Relaxed structures: MgZn5O6

Biaxial strain was applied to MgZn5O6 in the (001) plane. Positive strain is tensile. Indices refer to the conventional cell of the ordered crystal (Cm). On the hexagonal axes of the simpler crystal in which Mg and Zn aren't told apart, (001) is of the type {0001}. The atoms and the rest of the lattice relaxed, so that the only stress is the imposed one.

MgZn5O6 (Cm), -1.2% biaxial strain in the (001) plane, relaxed in PBE (VASP):
{"group": "Cm", "cell": {"a": 16.858, "b": 3.254, "c": 5.34, "beta": 90.0}, "sites": [["Mg", "2a", 0.0562, 0.5, 0.5021], ["O", "2a", 0.0559, 0.5, 0.8748], ["O", "2a", 0.1097, 0, 0.3808], ["O", "2a", 0.2221, 0, 0.8769], ["O", "2a", 0.2775, 0.5, 0.3767], ["O", "2a", 0.3892, 0.5, 0.8771], ["O", "2a", 0.4456, 0, 0.3793], ["Zn", "2a", 0.1109, 0, 0.0062], ["Zn", "2a", 0.2216, 0, 0.5011], ["Zn", "2a", 0.2778, 0.5, 0.0013], ["Zn", "2a", 0.3888, 0.5, 0.5011], ["Zn", "2a", 0.4447, 0, 0.0043]]}

MgZn5O6 (Cm), -2.4% biaxial strain in the (001) plane, relaxed in PBE (VASP):
{"group": "Cm", "cell": {"a": 16.653, "b": 3.215, "c": 5.397, "beta": 90.0}, "sites": [["Mg", "2a", 0.0562, 0.5, 0.4957], ["O", "2a", 0.0559, 0.5, 0.1281], ["O", "2a", 0.1097, 0, 0.6218], ["O", "2a", 0.222, 0, 0.1258], ["O", "2a", 0.2775, 0.5, 0.6261], ["O", "2a", 0.3893, 0.5, 0.1257], ["O", "2a", 0.4456, 0, 0.6234], ["Zn", "2a", 0.1107, 0, 0.9909], ["Zn", "2a", 0.2216, 0, 0.4959], ["Zn", "2a", 0.2778, 0.5, 0.9958], ["Zn", "2a", 0.3888, 0.5, 0.496], ["Zn", "2a", 0.4448, 0, 0.9929]]}

MgZn5O6 (Cm), -3.6% biaxial strain in the (001) plane, relaxed in PBE (VASP):
{"group": "Cm", "cell": {"a": 16.448, "b": 3.175, "c": 5.452, "beta": 90.01}, "sites": [["Mg", "2a", 0.0563, 0.5, 0.4934], ["O", "2a", 0.0559, 0.5, 0.1309], ["O", "2a", 0.1098, 0, 0.6242], ["O", "2a", 0.2219, 0, 0.1286], ["O", "2a", 0.2776, 0.5, 0.629], ["O", "2a", 0.3892, 0.5, 0.1284], ["O", "2a", 0.4457, 0, 0.6261], ["Zn", "2a", 0.1105, 0, 0.9879], ["Zn", "2a", 0.2218, 0, 0.4931], ["Zn", "2a", 0.2777, 0.5, 0.9933], ["Zn", "2a", 0.3888, 0.5, 0.4931], ["Zn", "2a", 0.4448, 0, 0.99]]}

MgZn5O6 (Cm), -3.6% biaxial strain in the (001) plane, other dimensions held, relaxed in PBE (VASP):
{"group": "Cm", "cell": {"a": 16.448, "b": 3.175, "c": 5.281, "beta": 90.0}, "sites": [["Mg", "2a", 0.0563, 0.5, 0.5035], ["O", "2a", 0.0559, 0.5, 0.8717], ["O", "2a", 0.1096, 0, 0.379], ["O", "2a", 0.2219, 0, 0.875], ["O", "2a", 0.2776, 0.5, 0.3749], ["O", "2a", 0.3892, 0.5, 0.8752], ["O", "2a", 0.4459, 0, 0.3775], ["Zn", "2a", 0.1105, 0, 0.0083], ["Zn", "2a", 0.2216, 0, 0.5034], ["Zn", "2a", 0.2777, 0.5, 0.0036], ["Zn", "2a", 0.389, 0.5, 0.5034], ["Zn", "2a", 0.4448, 0, 0.0065]]}
